Relaxed structures: ZnLa2O4

In ZnLa2O4, every La atom was replaced by Al, In or Lu. Each began in the structure of ZnLa2O4, and the atoms and the lattice relaxed within its symmetry.

ZnIn2O4 (I4/mmm), unstable to distortion according to a learned potential, relaxed in PBEsol (VASP):
{"group": "I4/mmm", "cell": {"a": 3.818, "c": 11.406}, "sites": [["In", "4e", 0, 0, 0.362], ["O", "4c", 0, 0.5, 0], ["O", "4e", 0, 0, 0.1857], ["Zn", "2a", 0, 0, 0]]}

ZnIn2O4 (I4/mmm), held on the lattice of ZnLa2O4, relaxed in PBEsol (VASP):
{"group": "I4/mmm", "cell": {"a": 3.891, "c": 12.551}, "sites": [["In", "4e", 0, 0, 0.3574], ["O", "4c", 0, 0.5, 0], ["O", "4e", 0, 0, 0.1905], ["Zn", "2a", 0, 0, 0]]}
